Relaxed structures: PbBrI

In PbBrI, every Pb atom was replaced by Sr, Sn or Ba. Each began in the structure of PbBrI, and the atoms and the lattice relaxed within its symmetry.

SrBrI (P3m1), relaxed in rev-vdW-DF2 (VASP):
{"group": "P3m1", "cell": {"a": 4.645, "c": 6.519}, "sites": [["Br", "1a", 0, 0, 0.7519], ["I", "1c", "2/3", "1/3", 0.2692], ["Sr", "1b", "1/3", "2/3", 0.9788]]}

SnBrI (P3m1), relaxed in rev-vdW-DF2 (VASP):
{"group": "P3m1", "cell": {"a": 4.41, "c": 6.633}, "sites": [["Br", "1a", 0, 0, 0.7393], ["I", "1c", "2/3", "1/3", 0.2753], ["Sn", "1b", "1/3", "2/3", 0.9855]]}

BaBrI (P3m1), relaxed in rev-vdW-DF2 (VASP):
{"group": "P3m1", "cell": {"a": 5.043, "c": 6.214}, "sites": [["Ba", "1b", "1/3", "2/3", 0.9717], ["Br", "1a", 0, 0, 0.7493], ["I", "1c", "2/3", "1/3", 0.279]]}

SnBrI (P3m1), held on the lattice of PbBrI, relaxed in rev-vdW-DF2 (VASP):
{"group": "P3m1", "cell": {"a": 4.495, "c": 6.639}, "sites": [["Br", "1a", 0, 0, 0.7457], ["I", "1c", "2/3", "1/3", 0.2695], ["Sn", "1b", "1/3", "2/3", 0.9848]]}
